Crystal record: Au2ZnO4 (I41/amd)

This crystal was derived from Cu2ZnO4 (I41/amd) by replacing Cu by Au.

PBEsol: plane-wave DFT (our DFT code), gave the structure
HSE06: hybrid DFT (our DFT code), at the PBEsol geometry
MACE-MPA-0: machine-learned potential, relaxed for itself

Computing times, on virtual CPUs of a shared Intel Xeon (Granite Rapids) server
Method | k-points | One run
PBEsol (our DFT code) | 7×7×7 | 1.8 min on 1 CPU
r2SCAN (our DFT code) | 7×7×7 | 84 s on 1 CPU
HSE06 (our DFT code) | 4×4×4 | 65 s on 8 CPUs
MACE-MPA-0 | n/a | under 1 s on 1 CPU
One run is the wall time to compute the 14-atom cell from scratch, at fixed geometry with those k-points, plus any analysis of its bands, orbitals and charges, which differs between methods.

The HSE06 k-mesh misses a band edge, which was reached by a step of 0.17 eV along the PBEsol bands. In PBEsol, the conduction edge lies off the points of symmetry and was only roughly located, which at times puts the electron mass 10% or more off.

The crystal is tetragonal (I41/amd). Its primitive cell in POSCAR format:
Au2ZnO4
1.0
-2.9143 2.9143 5.8205
2.9143 -2.9143 5.8205
2.9143 2.9143 -5.8205
O Au Zn
8 4 2
Direct
0.1197 0.3461 0.7736
0.6539 0.4275 0.7736
0.6539 0.8803 0.2264
0.6303 0.9039 0.7264
0.1775 0.9039 0.2736
0.0961 0.8225 0.7264
0.5725 0.3461 0.2264
0.0961 0.3697 0.2736
0.375 0.625 0.25
0.875 0.625 0.25
0.375 0.125 0.75
0.375 0.625 0.75
0 0 0
0.75 0.25 0.5

Zn has 4 O at 1.95 Å; Au has 4 O at 1.99 Å.

Property | Method and value
Band gap (eV) | PBEsol gives 0.79, HSE06 gives 2.52
Formation energy (eV/atom) | PBEsol gives −0.451, MACE-MPA-0 gives −0.532
Volume per atom (Å³) | PBEsol gives 14.12, MACE-MPA-0 gives 14.73
Bulk modulus (GPa) | PBEsol gives 79, MACE-MPA-0 gives 61
Harmonic-mean electron mass (m_e) | PBEsol gives 0.698
Harmonic-mean hole mass (m_e) | PBEsol gives 1.74

In PBEsol the gap is indirect; the valence edge is mainly O p and Au d; the conduction edge is mainly Au d and O p. Local-orbital revPBE+D3(BJ) in the program SIESTA disagrees on the harmonic-mean electron mass, giving 1.106 m_e.

At 0 K, PBEsol finds no imaginary vibration at the zone centre.